Relaxed structures: FeCl2

Biaxial strain was applied to FeCl2 in the (001) plane. Positive strain is tensile. The atoms and the rest of the lattice relaxed, so that the only stress is the imposed one.

FeCl2 (P42/mnm), -0.8% biaxial strain in the (001) plane, spin-polarized, not the ground state, relaxed in PBE (Quantum ESPRESSO):
{"group": "P4_2/mnm", "cell": {"a": 5.898, "c": 3.603}, "sites": [["Cl", "4f", 0.1987, 0.8013, 0.5], ["Fe", "2a", 0, 0, 0]]}

FeCl2 (P42/mnm), -1.6% biaxial strain in the (001) plane, spin-polarized, not the ground state, relaxed in PBE (Quantum ESPRESSO):
{"group": "P4_2/mnm", "cell": {"a": 5.85, "c": 3.63}, "sites": [["Cl", "4f", 0.1993, 0.8007, 0.5], ["Fe", "2a", 0, 0, 0]]}

FeCl2 (P42/mnm), -2.4% biaxial strain in the (001) plane, spin-polarized, not the ground state, relaxed in PBE (Quantum ESPRESSO):
{"group": "P4_2/mnm", "cell": {"a": 5.803, "c": 3.659}, "sites": [["Cl", "4f", 0.1996, 0.8004, 0.5], ["Fe", "2a", 0, 0, 0]]}

FeCl2 (P42/mnm), -2.4% biaxial strain in the (001) plane, other dimensions held, spin-polarized, not the ground state, relaxed in PBE (Quantum ESPRESSO):
{"group": "P4_2/mnm", "cell": {"a": 5.803, "c": 3.577}, "sites": [["Cl", "4f", 0.201, 0.799, 0.5], ["Fe", "2a", 0, 0, 0]]}
